Nb2Co2NiPtSi4 (C222)

Nb2Co2NiPtSi4 was built from HfCoNiSi2 (I-4m2; itself made from HfNi2Si2 by substitution) by replacing Hf by Nb, then replacing 50% of the Ni by Pt in an ordered pattern.

The geometry is from PBEsol (VASP, 450 eV cutoff) under symmetry constraints. Values from the machine-learned potential MACE-MPA-0 follow a separate relaxation.

Computing times, on virtual CPUs of a shared server
Method | k-points | One run
PBEsol (VASP) | 7×7×7 | 3.2 min on 6 CPUs
MACE-MPA-0 | n/a | under 1 s on 1 CPU
One run is the wall time to compute the 10-atom cell from scratch, at fixed geometry with those k-points, plus any analysis of its bands, orbitals and charges, which differs between methods.

The density of states is a broadened average over interpolated bands, and can be 20% or more from the value at the Fermi level itself. The spins were started parallel, and another order may lie lower. The k-mesh alone can make changes of about 3% in the density of states, so its trend here is hardly resolved.

Property | Method and value
Formation energy (eV/atom) | PBEsol gives −0.606, MACE-MPA-0 gives −0.549
Spin moment per atom (μB) | PBEsol gives 0.05
Volume per atom (Å³) | PBEsol gives 13.20, MACE-MPA-0 gives 13.23
Bulk modulus (GPa) | MACE-MPA-0 gives 233
Density of states within 0.4 eV of E_F (states/eV per atom) | PBEsol gives 0.61

It has no band gap in PBEsol, and the states at the Fermi level are mainly Co d and Nb d.

At 0 K, MACE-MPA-0 finds no imaginary vibration in a supercell of 80 atoms.

The crystal is orthorhombic (C222). Its primitive cell in extended XYZ format, in Å:
10
Lattice="-3.6318 -3.6318 0 -3.6328 3.6328 0 1.8164 -1.8164 -5.0022" pbc="T T T"
Si -1.819 -1.73 -1.145
Si -1.813 1.731 -1.145
Si -3.547 -0.003 -3.857
Si -0.085 0.003 -3.857
Co 0 -1.816 -2.501
Co -3.632 -1.816 -2.501
Pt -1.816 -3.632 -2.501
Ni -1.816 0 -2.501
Nb -0.003 -0.003 0
Nb -3.629 0.003 0